Relaxed structures: Sn4Si4C5Ge3

Hydrostatic pressure was applied to Sn4Si4C5Ge3. The atoms and the lattice relaxed at each pressure.

Sn4Si4C5Ge3 (P3m1), unstable to distortion according to a learned potential, relaxed in rev-vdW-DF2 (VASP):
{"group": "P3m1", "cell": {"a": 3.447, "c": 26.908}, "sites": [["C", "1b", "1/3", "2/3", 0.9344], ["C", "1c", "2/3", "1/3", 0.0458], ["C", "1c", "2/3", "1/3", 0.3821], ["C", "1c", "2/3", "1/3", 0.6035], ["C", "1c", "2/3", "1/3", 0.843], ["Ge", "1b", "1/3", "2/3", 0.18], ["Ge", "1b", "1/3", "2/3", 0.4893], ["Ge", "1b", "1/3", "2/3", 0.7314], ["Si", "1b", "1/3", "2/3", 0.3975], ["Si", "1b", "1/3", "2/3", 0.866], ["Si", "1c", "2/3", "1/3", 0.534], ["Si", "1c", "2/3", "1/3", 0.7726], ["Sn", "1b", "1/3", "2/3", 0.0781], ["Sn", "1b", "1/3", "2/3", 0.6341], ["Sn", "1c", "2/3", "1/3", 0.292], ["Sn", "1c", "2/3", "1/3", 0.9662]]}

Sn4Si4C5Ge3 (P3m1), unstable to distortion according to a learned potential, relaxed in LDA (CP2K):
{"group": "P3m1", "cell": {"a": 3.386, "c": 26.371}, "sites": [["C", "1b", "1/3", "2/3", 0.9359], ["C", "1c", "2/3", "1/3", 0.0468], ["C", "1c", "2/3", "1/3", 0.381], ["C", "1c", "2/3", "1/3", 0.6041], ["C", "1c", "2/3", "1/3", 0.8435], ["Ge", "1b", "1/3", "2/3", 0.18], ["Ge", "1b", "1/3", "2/3", 0.4887], ["Ge", "1b", "1/3", "2/3", 0.7311], ["Si", "1b", "1/3", "2/3", 0.396], ["Si", "1b", "1/3", "2/3", 0.8667], ["Si", "1c", "2/3", "1/3", 0.5338], ["Si", "1c", "2/3", "1/3", 0.7727], ["Sn", "1b", "1/3", "2/3", 0.0782], ["Sn", "1b", "1/3", "2/3", 0.6339], ["Sn", "1c", "2/3", "1/3", 0.2904], ["Sn", "1c", "2/3", "1/3", 0.9671]]}

Sn4Si4C5Ge3 (P3m1), at 1.5 GPa, relaxed in rev-vdW-DF2 (VASP):
{"group": "P3m1", "cell": {"a": 3.427, "c": 26.715}, "sites": [["C", "1b", "1/3", "2/3", 0.9353], ["C", "1c", "2/3", "1/3", 0.0473], ["C", "1c", "2/3", "1/3", 0.3807], ["C", "1c", "2/3", "1/3", 0.6029], ["C", "1c", "2/3", "1/3", 0.8436], ["Ge", "1b", "1/3", "2/3", 0.182], ["Ge", "1b", "1/3", "2/3", 0.4878], ["Ge", "1b", "1/3", "2/3", 0.7312], ["Si", "1b", "1/3", "2/3", 0.3957], ["Si", "1b", "1/3", "2/3", 0.8666], ["Si", "1c", "2/3", "1/3", 0.5331], ["Si", "1c", "2/3", "1/3", 0.773], ["Sn", "1b", "1/3", "2/3", 0.08], ["Sn", "1b", "1/3", "2/3", 0.6337], ["Sn", "1c", "2/3", "1/3", 0.2898], ["Sn", "1c", "2/3", "1/3", 0.9674]]}

Sn4Si4C5Ge3 (P3m1), at 1.5 GPa, relaxed in LDA (CP2K):
{"group": "P3m1", "cell": {"a": 3.369, "c": 26.215}, "sites": [["C", "1b", "1/3", "2/3", 0.9366], ["C", "1c", "2/3", "1/3", 0.0479], ["C", "1c", "2/3", "1/3", 0.3799], ["C", "1c", "2/3", "1/3", 0.6036], ["C", "1c", "2/3", "1/3", 0.8439], ["Ge", "1b", "1/3", "2/3", 0.1815], ["Ge", "1b", "1/3", "2/3", 0.4875], ["Ge", "1b", "1/3", "2/3", 0.7309], ["Si", "1b", "1/3", "2/3", 0.3947], ["Si", "1b", "1/3", "2/3", 0.8672], ["Si", "1c", "2/3", "1/3", 0.5331], ["Si", "1c", "2/3", "1/3", 0.7729], ["Sn", "1b", "1/3", "2/3", 0.0796], ["Sn", "1b", "1/3", "2/3", 0.6336], ["Sn", "1c", "2/3", "1/3", 0.2888], ["Sn", "1c", "2/3", "1/3", 0.9681]]}

Sn4Si4C5Ge3 (P3m1), at 3 GPa, relaxed in rev-vdW-DF2 (VASP):
{"group": "P3m1", "cell": {"a": 3.41, "c": 26.561}, "sites": [["C", "1b", "1/3", "2/3", 0.936], ["C", "1c", "2/3", "1/3", 0.0484], ["C", "1c", "2/3", "1/3", 0.3797], ["C", "1c", "2/3", "1/3", 0.6024], ["C", "1c", "2/3", "1/3", 0.844], ["Ge", "1b", "1/3", "2/3", 0.1835], ["Ge", "1b", "1/3", "2/3", 0.4867], ["Ge", "1b", "1/3", "2/3", 0.7309], ["Si", "1b", "1/3", "2/3", 0.3944], ["Si", "1b", "1/3", "2/3", 0.8671], ["Si", "1c", "2/3", "1/3", 0.5323], ["Si", "1c", "2/3", "1/3", 0.7732], ["Sn", "1b", "1/3", "2/3", 0.0814], ["Sn", "1b", "1/3", "2/3", 0.6334], ["Sn", "1c", "2/3", "1/3", 0.2884], ["Sn", "1c", "2/3", "1/3", 0.9683]]}

Sn4Si4C5Ge3 (P3m1), at 3 GPa, relaxed in LDA (CP2K):
{"group": "P3m1", "cell": {"a": 3.355, "c": 26.058}, "sites": [["C", "1b", "1/3", "2/3", 0.9374], ["C", "1c", "2/3", "1/3", 0.0492], ["C", "1c", "2/3", "1/3", 0.3788], ["C", "1c", "2/3", "1/3", 0.6031], ["C", "1c", "2/3", "1/3", 0.8444], ["Ge", "1b", "1/3", "2/3", 0.1831], ["Ge", "1b", "1/3", "2/3", 0.4863], ["Ge", "1b", "1/3", "2/3", 0.7307], ["Si", "1b", "1/3", "2/3", 0.3933], ["Si", "1b", "1/3", "2/3", 0.8677], ["Si", "1c", "2/3", "1/3", 0.5323], ["Si", "1c", "2/3", "1/3", 0.7732], ["Sn", "1b", "1/3", "2/3", 0.0811], ["Sn", "1b", "1/3", "2/3", 0.6332], ["Sn", "1c", "2/3", "1/3", 0.2871], ["Sn", "1c", "2/3", "1/3", 0.9691]]}

Sn4Si4C5Ge3 (P3m1), at 6 GPa, relaxed in rev-vdW-DF2 (VASP):
{"group": "P3m1", "cell": {"a": 3.379, "c": 26.27}, "sites": [["C", "1b", "1/3", "2/3", 0.9371], ["C", "1c", "2/3", "1/3", 0.0503], ["C", "1c", "2/3", "1/3", 0.3779], ["C", "1c", "2/3", "1/3", 0.6014], ["C", "1c", "2/3", "1/3", 0.8447], ["Ge", "1b", "1/3", "2/3", 0.1861], ["Ge", "1b", "1/3", "2/3", 0.4847], ["Ge", "1b", "1/3", "2/3", 0.7305], ["Si", "1b", "1/3", "2/3", 0.3923], ["Si", "1b", "1/3", "2/3", 0.8678], ["Si", "1c", "2/3", "1/3", 0.531], ["Si", "1c", "2/3", "1/3", 0.7736], ["Sn", "1b", "1/3", "2/3", 0.0839], ["Sn", "1b", "1/3", "2/3", 0.6328], ["Sn", "1c", "2/3", "1/3", 0.286], ["Sn", "1c", "2/3", "1/3", 0.9699]]}

Sn4Si4C5Ge3 (P3m1), at 6 GPa, relaxed in LDA (CP2K):
{"group": "P3m1", "cell": {"a": 3.329, "c": 25.775}, "sites": [["C", "1b", "1/3", "2/3", 0.9385], ["C", "1c", "2/3", "1/3", 0.0511], ["C", "1c", "2/3", "1/3", 0.377], ["C", "1c", "2/3", "1/3", 0.6023], ["C", "1c", "2/3", "1/3", 0.8451], ["Ge", "1b", "1/3", "2/3", 0.1855], ["Ge", "1b", "1/3", "2/3", 0.4845], ["Ge", "1b", "1/3", "2/3", 0.7304], ["Si", "1b", "1/3", "2/3", 0.3914], ["Si", "1b", "1/3", "2/3", 0.8684], ["Si", "1c", "2/3", "1/3", 0.5311], ["Si", "1c", "2/3", "1/3", 0.7734], ["Sn", "1b", "1/3", "2/3", 0.0834], ["Sn", "1b", "1/3", "2/3", 0.6326], ["Sn", "1c", "2/3", "1/3", 0.2847], ["Sn", "1c", "2/3", "1/3", 0.9705]]}
